Relaxed structures from a DFT study of Sc on Mg's site in MgO (Fm-3m)

They can include metastable forms and reference structures, such as a clean host or a free molecule. Learned potentials proposed many of the starting structures, and made any amorphous part.

A periodic cell (Mg38O39Sc, charge +1), relaxed in r2SCAN:
78
Lattice="-6.306 4.204 6.306 -6.306 -6.306 4.204 6.306 4.204 6.306" pbc="T T T"
O -2.096 -2.1 2.091
Mg -2.136 -0.002 2.133
O 0 -0.007 2.106
Sc -6.303 -6.301 4.204
Mg -4.17 -4.173 4.199
O -4.203 -2.1 4.199
Mg -2.098 -2.102 4.198
Mg -4.204 -0.001 4.201
O -2.099 -0.003 4.205
Mg 0.001 0.002 4.222
O -4.207 2.107 4.206
Mg -2.099 2.099 4.203
O 0 2.097 4.205
Mg 2.099 2.099 4.201
Mg -6.304 -4.177 6.339
O -4.205 -4.211 6.296
O -6.305 -2.106 6.299
Mg -4.204 -2.104 6.3
O -2.098 -2.105 6.296
Mg -6.305 -0.021 6.302
O -4.205 -0.006 6.302
Mg -2.1 -0.004 6.304
O 0.001 -0.005 6.305
O -6.307 2.097 6.298
Mg -4.169 2.066 6.304
O -2.099 2.102 6.305
Mg 0 2.103 6.3
O 2.098 2.1 6.302
O 0.001 4.201 6.303
Mg 2.079 4.2 6.301
O 4.198 4.201 6.302
O -8.406 -2.106 8.402
Mg -6.306 -2.105 8.409
O -4.207 -2.107 8.404
Mg -2.137 -2.103 8.369
Mg -8.403 -0.004 8.402
O -6.303 -0.009 8.397
Mg -4.204 -0.005 8.405
O -2.096 -0.005 8.411
Mg 0.002 0.034 8.374
Mg -6.305 2.061 8.435
O -4.207 2.104 8.4
Mg -2.098 2.103 8.405
O 0.002 2.105 8.406
Mg 2.102 2.105 8.402
Mg -4.17 4.203 8.435
O -2.099 4.203 8.399
Mg 0.001 4.202 8.401
O 2.1 4.206 8.402
O -10.5 -2.105 10.504
Mg -8.383 -2.103 10.503
O -8.405 -0.002 10.503
Mg -6.306 -0.008 10.502
O -4.206 -0.004 10.507
Mg -2.135 0.031 10.507
O 0 0.01 10.509
O -6.303 2.102 10.507
Mg -4.201 2.101 10.507
O -2.098 2.102 10.506
Mg 0.002 2.125 10.503
O -4.204 4.2 10.507
Mg -2.099 4.201 10.505
O 0.002 4.207 10.508
O -2.098 6.31 10.509
Mg 0 6.274 10.465
Mg -8.404 -0.003 12.605
O -6.304 0.002 12.598
Mg -4.205 -0.001 12.608
O -2.097 -0.007 12.604
Mg -6.304 2.098 12.592
O -4.204 2.1 12.604
Mg -2.099 2.101 12.605
Mg -4.204 4.2 12.605
O -2.099 4.198 12.606
Mg -2.139 6.27 12.607
O -6.307 2.101 14.708
Mg -4.17 2.103 14.675
O -4.205 4.201 14.713

A periodic cell (Mg38O39Sc, atomic moments summing to 0.8 μB), relaxed in r2SCAN:
78
Lattice="-6.306 4.204 6.306 -6.306 -6.306 4.204 6.306 4.204 6.306" pbc="T T T"
O -2.101 -2.102 2.09
Mg -2.128 0 2.123
O -0.023 -0.022 2.175
Mg -4.194 -4.192 4.197
O -4.2 -2.095 4.193
Mg -2.103 -2.101 4.194
Mg -4.207 0.003 4.201
O -2.111 0.002 4.207
Mg -0.002 0.005 4.208
O -4.205 2.103 4.195
Mg -2.097 2.104 4.195
O 0.003 2.111 4.198
Mg 2.103 2.104 4.196
Mg -6.3 -4.193 6.302
O -4.203 -4.205 6.295
O -6.301 -2.094 6.295
Mg -4.2 -2.104 6.294
O -2.101 -2.106 6.291
Mg -6.302 -0.014 6.306
O -4.196 -0.013 6.299
Mg -2.099 -0.007 6.299
O 0.004 0.007 6.282
O -6.279 2.02 6.328
Mg -4.176 2.074 6.299
O -2.09 2.094 6.297
Mg 0.003 2.104 6.293
O 2.099 2.101 6.296
O -4.127 4.181 6.272
O -8.396 -2.101 8.389
Mg -6.304 -2.101 8.396
O -4.208 -2.103 8.397
Mg -2.11 -2.106 8.388
Mg -8.406 0.001 8.4
O -6.304 -0.011 8.412
Mg -4.203 -0.003 8.4
O -2.102 -0.003 8.398
Mg 0.002 0.026 8.37
Mg -6.303 2.079 8.428
O -4.199 2.105 8.4
Mg -2.099 2.106 8.398
O 0.003 2.115 8.386
Mg 2.105 2.102 8.398
Mg -4.192 4.209 8.41
O -2.095 4.207 8.401
Mg 0.002 4.205 8.402
O 2.093 4.204 8.409
Mg -8.389 -2.104 10.497
O -6.304 -2.101 10.501
Mg -4.219 -2.098 10.504
O -2.174 -2.077 10.527
O -8.402 0.003 10.501
Mg -6.305 -0.001 10.505
O -4.213 0.01 10.502
Mg -2.127 0.03 10.5
O -0.024 0.083 10.47
O -6.305 2.097 10.516
Mg -4.202 2.111 10.499
O -2.106 2.116 10.499
Mg 0 2.116 10.493
O -4.201 4.209 10.507
Mg -2.102 4.207 10.504
O -0.001 4.197 10.503
O -2.099 6.308 10.503
Mg -0.002 6.296 10.496
Mg -8.405 -0.001 12.602
O -6.305 -0.007 12.6
Mg -4.205 -0.001 12.604
O -2.098 0 12.604
Mg -6.3 2.099 12.591
O -4.191 2.102 12.591
Mg -2.094 2.101 12.597
Mg -4.199 4.205 12.604
O -2.101 4.199 12.604
Mg -2.109 6.296 12.601
O -6.279 2.125 14.624
Mg -4.174 2.104 14.675
O -4.2 4.205 14.708
Sc -6.304 2.102 16.808

A periodic cell (Mg79O80Sc, charge +1), relaxed in r2SCAN:
160
Lattice="-4.204 8.408 8.408 -8.408 8.408 -4.204 -4.204 -8.408 8.408" pbc="T T T"
O -4.204 4.205 -2.102
Mg -8.409 6.269 -2.065
O -6.312 6.312 -2.107
O -8.409 8.408 -2.101
Sc -0.001 0.001 0
O -4.206 2.101 0
Mg -2.139 2.139 0
Mg -8.408 4.198 0.007
O -6.309 4.206 -0.001
Mg -4.212 4.211 0.001
O -8.409 6.308 0.002
Mg -6.304 6.304 0.008
O -10.509 8.409 0.002
Mg -8.41 8.409 0.025
Mg -6.307 0.001 2.102
O -4.205 0.001 2.1
Mg -2.139 0.001 2.139
O -10.516 2.098 2.108
Mg -8.401 2.106 2.1
O -6.306 2.102 2.102
Mg -4.212 2.106 2.105
O -2.097 2.098 2.097
Mg -10.507 4.213 2.1
O -8.41 4.204 2.104
Mg -6.307 4.205 2.102
O -4.204 4.204 2.101
O -10.51 6.308 2.104
Mg -8.409 6.306 2.106
O -6.306 6.307 2.103
Mg -10.513 8.409 2.107
O -8.408 8.409 2.105
Mg -6.306 8.409 2.102
O -10.51 10.51 2.104
Mg -8.409 10.511 2.106
Mg -10.507 12.605 2.1
O -2.102 -4.203 4.204
Mg -6.303 -2.102 4.205
O -4.202 -2.1 4.203
Mg -2.106 -2.104 4.212
O -10.51 0 4.204
Mg -8.385 0.001 4.205
O -6.304 0.001 4.204
Mg -4.211 0.001 4.212
Mg -10.475 2.139 4.205
O -8.407 2.101 4.205
Mg -6.303 2.103 4.205
O -4.203 2.101 4.203
Mg -2.106 2.105 4.212
O -10.512 4.206 4.205
Mg -8.402 4.211 4.204
O -6.304 4.206 4.205
Mg -4.205 4.198 4.198
O -2.102 4.205 4.204
Mg -10.511 6.311 4.205
O -8.407 6.308 4.207
Mg -6.31 6.303 4.197
O -4.204 6.308 4.203
O -10.511 8.408 4.206
Mg -8.416 8.409 4.199
O -6.304 8.409 4.204
Mg -10.51 10.506 4.205
O -8.407 10.509 4.206
O -10.512 12.611 4.205
Mg -6.309 -4.195 6.303
O -4.204 -4.202 6.308
Mg -8.401 -2.104 6.31
O -6.305 -2.1 6.306
Mg -4.204 -2.097 6.306
Mg -10.474 0.001 6.342
O -8.407 0 6.305
Mg -6.302 0.001 6.309
O -4.204 0 6.307
Mg -12.613 2.139 6.343
O -10.516 2.098 6.301
Mg -8.401 2.105 6.31
O -6.305 2.102 6.306
Mg -4.204 2.098 6.306
O -12.613 4.206 6.305
Mg -10.508 4.213 6.31
O -8.409 4.205 6.306
Mg -6.309 4.197 6.303
O -4.204 4.203 6.308
Mg -12.613 6.311 6.307
O -10.512 6.308 6.307
Mg -8.416 6.304 6.303
O -6.301 6.312 6.312
Mg -4.204 6.269 6.27
O -12.614 8.409 6.306
Mg -10.515 8.409 6.304
O -8.41 8.409 6.308
Mg -6.343 8.409 6.27
Mg -12.613 10.506 6.307
O -10.512 10.51 6.307
Mg -8.416 10.513 6.303
O -12.613 12.611 6.305
Mg -10.508 12.605 6.31
O -4.205 -6.305 8.408
O -6.305 -4.202 8.408
Mg -4.205 -4.178 8.409
O -8.41 -2.1 8.406
Mg -6.307 -2.097 8.408
O -4.205 -2.098 8.409
O -10.513 0.001 8.409
Mg -8.401 0.001 8.415
O -6.306 0.001 8.407
Mg -4.205 0.001 8.409
O -12.613 2.101 8.41
Mg -10.508 2.106 8.416
O -8.41 2.101 8.406
Mg -6.307 2.098 8.408
O -4.205 2.1 8.408
Mg -12.612 4.212 8.416
O -10.512 4.204 8.408
Mg -8.415 4.198 8.409
O -6.305 4.203 8.408
Mg -4.205 4.18 8.409
O -12.615 6.308 8.41
Mg -10.514 6.306 8.408
O -8.41 6.308 8.408
Mg -6.343 6.269 8.409
O -4.205 6.306 8.409
Mg -12.606 8.409 8.401
O -10.513 8.409 8.409
Mg -8.433 8.409 8.407
O -6.307 8.408 8.408
O -12.615 10.51 8.41
Mg -10.514 10.512 8.408
Mg -6.31 -4.195 10.513
Mg -8.408 -2.102 10.507
O -6.307 -2.1 10.509
O -8.409 0.001 10.508
Mg -6.304 0.001 10.506
O -10.51 2.102 10.511
Mg -8.408 2.104 10.507
O -6.307 2.102 10.509
O -12.614 4.205 10.513
Mg -10.511 4.205 10.511
O -8.408 4.206 10.508
Mg -6.31 4.197 10.513
O -14.72 6.311 10.516
Mg -12.605 6.303 10.508
O -10.51 6.307 10.511
Mg -8.416 6.304 10.513
O -6.301 6.312 10.505
Mg -14.679 8.409 10.474
O -12.612 8.409 10.513
Mg -6.303 -2.104 12.605
Mg -8.407 0.001 12.588
O -6.308 0.001 12.611
Mg -10.513 2.106 12.605
O -8.408 2.101 12.611
Mg -6.303 2.105 12.605
Mg -12.605 4.198 12.612
O -10.508 4.204 12.613
Mg -8.409 4.211 12.605
Mg -14.678 6.269 12.613
O -12.611 6.308 12.613
O -8.409 0 14.714
O -10.505 2.098 14.72
Mg -8.409 2.139 14.678

A periodic cell (Mg38O39Sc, charge +1), relaxed in HSE06:
78
Lattice="-6.306 4.204 6.306 -6.306 -6.306 4.204 6.306 4.204 6.306" pbc="T T T"
O -2.097 -2.099 2.094
Mg -2.135 -0.001 2.13
O 0.001 -0.003 2.088
Mg -4.17 -4.174 4.199
O -4.204 -2.104 4.199
Mg -2.098 -2.102 4.202
Mg -4.205 -0.005 4.201
O -2.1 -0.001 4.2
Mg 0.001 0 4.216
O -4.207 2.104 4.204
Mg -2.099 2.1 4.201
O 0.001 2.098 4.199
Mg 2.101 2.1 4.201
Mg -6.305 -4.175 6.334
O -4.206 -4.209 6.297
O -6.305 -2.107 6.299
Mg -4.205 -2.101 6.299
O -2.1 -2.104 6.301
Mg -6.305 -0.018 6.303
O -4.204 -0.003 6.302
Mg -2.099 -0.004 6.299
O 0.001 -0.004 6.305
O -6.305 2.111 6.301
Mg -4.169 2.067 6.302
O -2.1 2.101 6.302
Mg 0.001 2.105 6.297
O 2.102 2.101 6.303
O -4.213 4.201 6.301
O 4.217 4.201 6.301
O -8.407 -2.105 8.405
Mg -6.305 -2.1 8.408
O -4.204 -2.105 8.405
Mg -2.135 -2.104 8.37
Mg -8.405 -0.004 8.404
O -6.305 -0.002 8.401
Mg -4.205 -0.003 8.404
O -2.097 -0.006 8.407
Mg 0.001 0.031 8.372
Mg -6.305 2.067 8.436
O -4.207 2.105 8.4
Mg -2.099 2.102 8.403
O 0.001 2.1 8.405
Mg 2.101 2.102 8.403
Mg -4.17 4.203 8.436
O -2.101 4.203 8.402
Mg 0.001 4.198 8.399
O 2.102 4.203 8.402
Sc -12.609 -2.101 10.507
Mg -8.389 -2.104 10.506
O -6.304 -2.104 10.506
Mg -4.219 -2.104 10.505
O -8.407 -0.003 10.505
Mg -6.305 -0.006 10.509
O -4.204 -0.003 10.505
Mg -2.134 0.031 10.505
O 0.001 -0.01 10.506
O -6.305 2.102 10.503
Mg -4.205 2.102 10.508
O -2.1 2.101 10.505
Mg 0.001 2.117 10.504
O -4.204 4.203 10.506
Mg -2.099 4.2 10.508
O 0.001 4.205 10.508
O -2.097 6.308 10.511
Mg 0.001 6.272 10.471
Mg -8.405 -0.002 12.606
O -6.305 0 12.607
Mg -4.205 -0.002 12.606
O -2.097 -0.006 12.603
Mg -6.305 2.098 12.592
O -4.204 2.099 12.607
Mg -2.099 2.103 12.605
Mg -4.205 4.2 12.605
O -2.1 4.201 12.608
Mg -2.135 6.271 12.608
O -6.305 2.1 14.721
Mg -4.17 2.1 14.677
O -4.206 4.198 14.713

A periodic cell (Mg38O39Sc, net moment 1 μB), relaxed in HSE06:
78
Lattice="-6.306 4.204 6.306 -6.306 -6.306 4.204 6.306 4.204 6.306" pbc="T T T"
O -2.102 -2.102 2.091
Mg -2.124 0.001 2.121
O -0.017 -0.014 2.172
Mg -4.196 -4.19 4.196
O -4.197 -2.097 4.194
Mg -2.1 -2.101 4.197
Mg -4.207 0 4.2
O -2.11 0.002 4.206
Mg -0.001 0.002 4.21
O -4.204 2.102 4.194
Mg -2.097 2.103 4.196
O 0.003 2.109 4.197
Mg 2.101 2.104 4.198
Mg -6.301 -4.197 6.301
O -4.204 -4.208 6.294
O -6.302 -2.1 6.301
Mg -4.202 -2.102 6.295
O -2.103 -2.106 6.294
Mg -6.302 -0.018 6.302
O -4.193 -0.011 6.3
Mg -2.099 -0.004 6.298
O 0.003 0.008 6.291
O -6.288 2.013 6.313
Mg -4.184 2.079 6.299
O -2.094 2.096 6.297
Mg 0.002 2.105 6.293
O 2.103 2.1 6.297
O -8.398 -2.102 8.391
Mg -6.303 -2.101 8.4
O -4.203 -2.104 8.396
Mg -2.107 -2.103 8.388
Mg -8.404 0 8.4
O -6.304 -0.009 8.411
Mg -4.204 -0.003 8.4
O -2.103 -0.002 8.398
Mg 0 0.019 8.384
Mg -6.302 2.085 8.414
O -4.199 2.106 8.4
Mg -2.098 2.106 8.398
O 0.002 2.112 8.387
Mg 2.102 2.104 8.399
Mg -4.194 4.207 8.41
O -2.099 4.208 8.402
Mg 0.001 4.205 8.399
O 2.096 4.206 8.407
O -10.445 -2.116 10.481
Mg -8.394 -2.103 10.498
O -6.304 -2.101 10.501
Mg -4.214 -2.1 10.504
O -2.162 -2.086 10.521
O -8.405 0.003 10.501
Mg -6.304 -0.002 10.505
O -4.208 0.007 10.501
Mg -2.118 0.025 10.499
O -0.014 0.091 10.486
O -6.305 2.095 10.507
Mg -4.203 2.108 10.5
O -2.108 2.114 10.498
Mg 0 2.122 10.496
O -4.198 4.209 10.505
Mg -2.1 4.206 10.504
O 0 4.204 10.498
O -2.098 6.311 10.504
Mg -0.001 6.3 10.497
Mg -8.403 0 12.6
O -6.304 -0.006 12.602
Mg -4.205 0 12.602
O -2.098 0.001 12.604
Mg -6.301 2.102 12.588
O -4.192 2.102 12.592
Mg -2.095 2.103 12.598
Mg -4.202 4.205 12.602
O -2.105 4.2 12.604
Mg -2.106 6.294 12.602
O -6.285 2.118 14.626
Mg -4.178 2.103 14.677
O -4.2 4.206 14.707
Sc -6.304 2.103 16.807

A periodic cell (Mg38O39Sc, charge +1), relaxed in DD-RSH-CAM:
78
Lattice="-6.306 4.204 6.306 -6.306 -6.306 4.204 6.306 4.204 6.306" pbc="T T T"
O -2.098 -2.1 2.095
Mg -2.137 -0.001 2.132
O 0 -0.003 2.086
Sc -6.303 -6.304 4.201
Mg -4.168 -4.172 4.199
O -4.203 -2.104 4.199
Mg -2.098 -2.102 4.203
Mg -4.206 -0.006 4.202
O -2.1 -0.001 4.2
Mg 0.001 0 4.216
O -4.206 2.103 4.204
Mg -2.099 2.101 4.202
O 0.001 2.098 4.198
Mg 2.101 2.1 4.202
Mg -6.305 -4.173 6.336
O -4.206 -4.208 6.298
O -6.305 -2.107 6.3
Mg -4.205 -2.1 6.299
O -2.1 -2.104 6.301
Mg -6.305 -0.018 6.303
O -4.204 -0.002 6.302
Mg -2.099 -0.004 6.298
O 0.001 -0.003 6.305
O -6.306 2.113 6.301
Mg -4.167 2.065 6.303
O -2.101 2.101 6.302
Mg 0.001 2.106 6.296
O 2.102 2.101 6.303
O -4.215 4.201 6.301
O 4.219 4.201 6.301
O -8.407 -2.105 8.404
Mg -6.306 -2.099 8.409
O -4.204 -2.105 8.404
Mg -2.137 -2.104 8.368
Mg -8.404 -0.004 8.404
O -6.305 -0.001 8.401
Mg -4.205 -0.004 8.404
O -2.097 -0.006 8.406
Mg 0.002 0.033 8.37
Mg -6.305 2.064 8.438
O -4.206 2.104 8.401
Mg -2.099 2.102 8.403
O 0.001 2.099 8.405
Mg 2.101 2.102 8.403
Mg -4.168 4.204 8.438
O -2.101 4.203 8.402
Mg 0.001 4.197 8.399
O 2.102 4.203 8.402
Mg -8.389 -2.104 10.506
O -6.304 -2.104 10.506
Mg -4.219 -2.104 10.505
O -8.407 -0.003 10.505
Mg -6.306 -0.007 10.509
O -4.204 -0.003 10.505
Mg -2.137 0.033 10.505
O 0 -0.012 10.506
O -6.305 2.102 10.504
Mg -4.205 2.102 10.509
O -2.1 2.1 10.505
Mg 0.002 2.118 10.503
O -4.204 4.203 10.506
Mg -2.098 4.199 10.508
O 0.001 4.205 10.508
O -2.098 6.307 10.51
Mg 0.001 6.27 10.469
Mg -8.404 -0.002 12.606
O -6.305 0 12.607
Mg -4.205 -0.002 12.606
O -2.098 -0.004 12.604
Mg -6.305 2.098 12.592
O -4.204 2.1 12.607
Mg -2.099 2.104 12.605
Mg -4.206 4.2 12.604
O -2.1 4.202 12.608
Mg -2.138 6.269 12.609
O -6.306 2.1 14.723
Mg -4.168 2.1 14.675
O -4.205 4.199 14.712

A periodic cell (Mg38O39Sc, net moment 1 μB), relaxed in DD-RSH-CAM:
78
Lattice="-6.306 4.204 6.306 -6.306 -6.306 4.204 6.306 4.204 6.306" pbc="T T T"
O -2.1 -2.1 2.091
Mg -2.115 0.002 2.127
O -0.003 0.001 2.195
Mg -4.191 -4.172 4.196
O -4.194 -2.09 4.192
Mg -2.098 -2.099 4.195
Mg -4.204 0 4.198
O -2.108 0.004 4.206
Mg 0.001 0.005 4.21
O -4.201 2.103 4.196
Mg -2.096 2.105 4.197
O 0.002 2.116 4.204
Mg 2.1 2.105 4.199
Mg -6.303 -4.194 6.303
O -4.203 -4.205 6.295
O -6.304 -2.091 6.305
Mg -4.204 -2.1 6.294
O -2.107 -2.106 6.286
Mg -6.303 -0.015 6.303
O -4.193 -0.012 6.301
Mg -2.098 -0.002 6.296
O 0.002 0.009 6.286
O -6.301 1.998 6.301
Mg -4.188 2.07 6.298
O -2.1 2.101 6.298
Mg 0.002 2.106 6.296
O 2.105 2.101 6.297
O -8.407 -2.101 8.396
Mg -6.305 -2.1 8.403
O -4.201 -2.103 8.397
Mg -2.113 -2.105 8.367
Mg -8.403 0 8.401
O -6.303 -0.009 8.413
Mg -4.204 -0.002 8.402
O -2.1 -0.003 8.401
Mg 0.002 0.009 8.388
Mg -6.303 2.095 8.41
O -4.202 2.106 8.397
Mg -2.097 2.106 8.397
O 0.002 2.113 8.385
Mg 2.102 2.104 8.397
Mg -4.189 4.208 8.432
O -2.101 4.206 8.401
Mg 0.003 4.204 8.396
O 2.105 4.205 8.402
O -10.471 -2.104 10.496
Mg -8.401 -2.101 10.5
O -6.304 -2.101 10.501
Mg -4.206 -2.101 10.502
O -2.136 -2.099 10.506
O -8.408 0.003 10.501
Mg -6.304 -0.002 10.502
O -4.202 0.003 10.501
Mg -2.114 0.034 10.5
O -0.001 0.105 10.497
O -6.304 2.095 10.512
Mg -4.203 2.106 10.502
O -2.109 2.115 10.497
Mg 0.002 2.118 10.496
O -4.195 4.21 10.512
Mg -2.098 4.203 10.504
O 0.002 4.194 10.493
O -2.099 6.309 10.503
Mg 0.001 6.297 10.495
Mg -8.402 -0.002 12.6
O -6.304 -0.012 12.594
Mg -4.205 -0.001 12.601
O -2.101 0.001 12.603
Mg -6.303 2.098 12.588
O -4.194 2.1 12.592
Mg -2.098 2.104 12.6
Mg -4.203 4.203 12.603
O -2.108 4.194 12.606
Mg -2.111 6.275 12.602
O -6.299 2.103 14.603
Mg -4.187 2.102 14.671
O -4.201 4.204 14.707
Sc -6.304 2.103 16.807

A periodic cell (Mg38O39Sc, net moment 1 μB), relaxed in DD-RSH-CAM:
78
Lattice="-6.306 4.204 6.306 -6.306 -6.306 4.204 6.306 4.204 6.306" pbc="T T T"
O -2.1 -2.102 2.094
Mg -2.132 -0.001 2.109
O 0.001 -0.002 2.137
Mg -4.193 -4.199 4.198
O -4.191 -2.096 4.196
Mg -2.099 -2.103 4.199
Mg -4.202 -0.004 4.204
O -2.101 0 4.199
Mg 0.002 -0.001 4.207
O -4.202 2.101 4.2
Mg -2.097 2.099 4.201
O 0.002 2.103 4.197
Mg 2.101 2.099 4.201
Mg -6.304 -4.178 6.311
O -4.203 -4.207 6.3
O -6.305 -2.098 6.304
Mg -4.203 -2.103 6.294
O -2.102 -2.106 6.3
Mg -6.304 -0.023 6.305
O -4.191 -0.011 6.302
Mg -2.099 -0.004 6.3
O 0.002 -0.004 6.298
O -6.304 1.995 6.301
Mg -4.193 2.092 6.302
O -2.089 2.089 6.3
Mg 0.001 2.098 6.296
O 2.093 2.089 6.301
O -4.098 4.201 6.301
Mg -2.078 4.201 6.301
O -8.396 -2.107 8.393
Mg -6.305 -2.101 8.402
O -4.215 -2.106 8.393
Mg -2.132 -2.105 8.389
Mg -8.404 -0.004 8.403
O -6.304 -0.01 8.412
Mg -4.204 -0.003 8.403
O -2.099 -0.005 8.404
Mg 0.002 0.025 8.389
Mg -6.305 2.07 8.416
O -4.203 2.102 8.401
Mg -2.099 2.101 8.402
O 0.002 2.107 8.391
Mg 2.102 2.101 8.402
Mg -4.172 4.202 8.416
O -2.09 4.203 8.412
Mg 0.001 4.198 8.403
O 2.092 4.203 8.411
O -6.304 -2.104 10.505
Mg -4.224 -2.104 10.504
O -2.205 -2.105 10.504
O -8.396 0.007 10.505
Mg -6.305 -0.001 10.508
O -4.214 0.007 10.504
Mg -2.11 0.006 10.504
O 0.001 0.1 10.503
O -6.305 2.101 10.506
Mg -4.204 2.101 10.505
O -2.111 2.109 10.502
Mg 0.002 2.119 10.499
O -4.201 4.204 10.505
Mg -2.1 4.2 10.511
O 0.002 4.193 10.501
O -2.1 6.305 10.506
Mg 0.002 6.273 10.492
Mg -8.403 -0.002 12.605
O -6.304 -0.006 12.607
Mg -4.205 -0.002 12.604
O -2.1 -0.004 12.606
Mg -6.305 2.097 12.599
O -4.202 2.097 12.606
Mg -2.101 2.101 12.6
Mg -4.204 4.199 12.606
O -2.112 4.193 12.609
Mg -2.109 6.296 12.607
O -6.306 2.098 14.668
Mg -4.173 2.099 14.695
O -4.203 4.199 14.71
Sc -6.304 2.1 16.81
